Relaxed structures: HfSe2

A uniaxial stress strained HfSe2 along [11-20]. Positive strain is tensile. The atoms and the rest of the lattice relaxed, so that the only stress is the imposed one.

HfSe2 (P-3m1), -0.8% uniaxial strain along [11-20], relaxed in r2SCAN+D3(BJ) (VASP):
{"group": "C2/m", "cell": {"a": 6.495, "b": 3.714, "c": 6.208, "beta": 90.16}, "sites": [["Hf", "2a", 0, 0, 0], ["Se", "4i", 0.1667, 0.5, 0.7489]]}

HfSe2 (P-3m1), -0.8% uniaxial strain along [11-20], relaxed in rev-vdW-DF2 (Quantum ESPRESSO):
{"group": "C2/m", "cell": {"a": 6.485, "b": 3.708, "c": 6.171, "beta": 90.16}, "sites": [["Hf", "2a", 0, 0, 0], ["Se", "4i", 0.1668, 0.5, 0.7445]]}

HfSe2 (P-3m1), -0.8% uniaxial strain along [11-20], relaxed in LDA (GPAW):
{"group": "C2/m", "cell": {"a": 6.357, "b": 3.635, "c": 5.975, "beta": 90.11}, "sites": [["Hf", "2a", 0, 0, 0], ["Se", "4i", 0.1671, 0.5, 0.7363]]}

HfSe2 (P-3m1), -0.8% uniaxial strain along [11-20], relaxed in HSE06+D3(BJ) (VASP):
{"group": "C2/m", "cell": {"a": 6.397, "b": 3.658, "c": 5.969, "beta": 90.12}, "sites": [["Hf", "2a", 0, 0, 0], ["Se", "4i", 0.1669, 0.5, 0.737]]}

HfSe2 (P-3m1), -1.6% uniaxial strain along [11-20], relaxed in r2SCAN+D3(BJ) (VASP):
{"group": "C2/m", "cell": {"a": 6.505, "b": 3.684, "c": 6.216, "beta": 90.28}, "sites": [["Hf", "2a", 0, 0, 0], ["Se", "4i", 0.1669, 0.5, 0.7484]]}

HfSe2 (P-3m1), -1.6% uniaxial strain along [11-20], relaxed in rev-vdW-DF2 (Quantum ESPRESSO):
{"group": "C2/m", "cell": {"a": 6.495, "b": 3.679, "c": 6.179, "beta": 90.32}, "sites": [["Hf", "2a", 0, 0, 0], ["Se", "4i", 0.1668, 0.5, 0.7439]]}

HfSe2 (P-3m1), -1.6% uniaxial strain along [11-20], relaxed in LDA (GPAW):
{"group": "C2/m", "cell": {"a": 6.365, "b": 3.606, "c": 5.983, "beta": 90.23}, "sites": [["Hf", "2a", 0, 0, 0], ["Se", "4i", 0.1675, 0.5, 0.7356]]}

HfSe2 (P-3m1), -1.6% uniaxial strain along [11-20], relaxed in r2SCAN+rVV10 (VASP):
{"group": "C2/m", "cell": {"a": 6.514, "b": 3.689, "c": 6.229, "beta": 90.31}, "sites": [["Hf", "2a", 0, 0, 0], ["Se", "4i", 0.1668, 0.5, 0.7485]]}

HfSe2 (P-3m1), -1.6% uniaxial strain along [11-20], relaxed in HSE06+D3(BJ) (VASP):
{"group": "C2/m", "cell": {"a": 6.406, "b": 3.628, "c": 5.977, "beta": 90.3}, "sites": [["Hf", "2a", 0, 0, 0], ["Se", "4i", 0.1669, 0.5, 0.7365]]}

HfSe2 (P-3m1), -2.4% uniaxial strain along [11-20], relaxed in r2SCAN+D3(BJ) (VASP):
{"group": "C2/m", "cell": {"a": 6.514, "b": 3.654, "c": 6.224, "beta": 90.42}, "sites": [["Hf", "2a", 0, 0, 0], ["Se", "4i", 0.1671, 0.5, 0.7478]]}

HfSe2 (P-3m1), -2.4% uniaxial strain along [11-20], relaxed in rev-vdW-DF2 (Quantum ESPRESSO):
{"group": "C2/m", "cell": {"a": 6.504, "b": 3.649, "c": 6.188, "beta": 90.47}, "sites": [["Hf", "2a", 0, 0, 0], ["Se", "4i", 0.167, 0.5, 0.7434]]}

HfSe2 (P-3m1), -2.4% uniaxial strain along [11-20], relaxed in LDA (GPAW):
{"group": "C2/m", "cell": {"a": 6.372, "b": 3.577, "c": 5.994, "beta": 90.34}, "sites": [["Hf", "2a", 0, 0, 0], ["Se", "4i", 0.1679, 0.5, 0.7351]]}

HfSe2 (P-3m1), -2.4% uniaxial strain along [11-20], relaxed in HSE06+D3(BJ) (VASP):
{"group": "C2/m", "cell": {"a": 6.415, "b": 3.599, "c": 5.984, "beta": 90.45}, "sites": [["Hf", "2a", 0, 0, 0], ["Se", "4i", 0.167, 0.5, 0.736]]}

HfSe2 (P-3m1), -2.4% uniaxial strain along [11-20], other dimensions held, relaxed in r2SCAN+D3(BJ) (VASP):
{"group": "C2/m", "cell": {"a": 6.485, "b": 3.654, "c": 6.199, "beta": 90.0}, "sites": [["Hf", "2a", 0, 0, 0], ["Se", "4i", 0.1684, 0.5, 0.7464]]}

HfSe2 (P-3m1), -2.4% uniaxial strain along [11-20], other dimensions held, relaxed in rev-vdW-DF2 (Quantum ESPRESSO):
{"group": "C2/m", "cell": {"a": 6.475, "b": 3.649, "c": 6.163, "beta": 90.0}, "sites": [["Hf", "2a", 0, 0, 0], ["Se", "4i", 0.1686, 0.5, 0.742]]}

HfSe2 (P-3m1), -2.4% uniaxial strain along [11-20], other dimensions held, relaxed in LDA (GPAW):
{"group": "C2/m", "cell": {"a": 6.347, "b": 3.577, "c": 5.968, "beta": 90.0}, "sites": [["Hf", "2a", 0, 0, 0], ["Se", "4i", 0.1689, 0.5, 0.7336]]}

HfSe2 (P-3m1), -2.4% uniaxial strain along [11-20], other dimensions held, relaxed in HSE06+D3(BJ) (VASP):
{"group": "C2/m", "cell": {"a": 6.387, "b": 3.599, "c": 5.963, "beta": 90.0}, "sites": [["Hf", "2a", 0, 0, 0], ["Se", "4i", 0.1685, 0.5, 0.7347]]}
